Hf4Ta2Nb2SiGe3 (C2)

This crystal was built from Hf2TaNbGe2 (Immm) by replacing 25% of the Ge by Si in an ordered pattern.

Method
We optimised the atoms and lattice with plane-wave r2SCAN in our DFT code, keeping the symmetry. For comparison we relaxed it with the hybrid HSE06 (our DFT code), PBEsol (our DFT code) and the machine-learned potential PET-OMat-S.

Computing times, on virtual CPUs of a shared Intel Xeon server
Method | k-points | One run
r2SCAN (our DFT code) | 6×6×6 | 4.6 min on 2 CPUs
PBEsol (our DFT code) | 6×6×6 | 4.6 min on 1 CPU
OFR2 (VASP) | 6×6×6 | not given
HSE06 (our DFT code) | 6×6×6 | 3.6 min on 16 CPUs
PET-OMat-S | n/a | under 1 s on 1 CPU
One run is the wall time to compute the 12-atom cell from scratch, at fixed geometry with those k-points, plus any analysis of its bands, orbitals and charges, which differs between methods.

HSE06 tends to make a metal's bands too wide and its moments too large, so a GGA is often nearer to measurement. The density of states is a broadened average over interpolated bands, and can be 20% or more from the value at the Fermi level itself.

Structure
data_Hf4Ta2Nb2SiGe3
_symmetry_space_group_name_H-M 'C2'
_symmetry_Int_Tables_number 5
_cell_length_a 5.433
_cell_length_b 14.726
_cell_length_c 5.433
_cell_angle_alpha 90
_cell_angle_beta 91.02
_cell_angle_gamma 90
loop_
_atom_site_label
_atom_site_fract_x
_atom_site_fract_y
_atom_site_fract_z
Si1 0 0.6341 0.5
Ge1 0 0.1362 0
Ge2 0 0.8647 0
Ge3 0 0.364 0.5
Nb1 0.2505 0.0008 0.7494
Hf1 0 0.8209 0.5
Hf2 0 0.3236 0
Hf3 0 0.6767 0
Hf4 0 0.1763 0.5
Ta1 0.2513 0.001 0.251

Stability
At 0 K, r2SCAN finds no imaginary vibration at the zone centre.

Properties
Formation energy (eV/atom): r2SCAN gives −0.676, HSE06 gives −0.723, PBEsol gives −0.668, PET-OMat-S gives −0.611
Volume per atom (Å³): r2SCAN gives 18.11, HSE06 gives 18.11, PBEsol gives 17.73, PET-OMat-S gives 18.33
Bulk modulus (GPa): PET-OMat-S gives 157
Density of states within 0.4 eV of E_F (states/eV per atom): r2SCAN gives 0.44, HSE06 gives 0.36, PBEsol gives 0.48

It has no band gap in r2SCAN, and the states at the Fermi level are mainly Hf d, Ta d and Nb d. It has none in HSE06 either.